Relaxed structures: Au3In

The crystal structure of Au3In was changed from P-3m1 to Pm-3m, Cmmm or P-6m2. The composition was held, and the atoms and the lattice relaxed within each structure's symmetry.

Au3In (P-3m1), unstable to distortion according to a learned potential, relaxed in PBEsol (VASP):
{"group": "P-3m1", "cell": {"a": 3.118, "c": 8.775}, "sites": [["Au", "1b", 0, 0, 0.5], ["Au", "2d", "1/3", "2/3", 0.7474], ["In", "1a", 0, 0, 0]]}

Au3In (Cmmm), unstable to distortion according to a learned potential, relaxed in PBEsol (VASP):
{"group": "Cmmm", "cell": {"a": 2.973, "b": 5.13, "c": 9.684}, "sites": [["Au", "2d", 0, 0, 0.5], ["Au", "4l", 0, 0.5, 0.2552], ["In", "2a", 0, 0, 0]]}

Au3In (P-6m2), unstable to distortion according to a learned potential, relaxed in PBEsol (VASP):
{"group": "P-6m2", "cell": {"a": 3.024, "c": 9.195}, "sites": [["Au", "1b", 0, 0, 0.5], ["Au", "2h", "1/3", "2/3", 0.2524], ["In", "1a", 0, 0, 0]]}
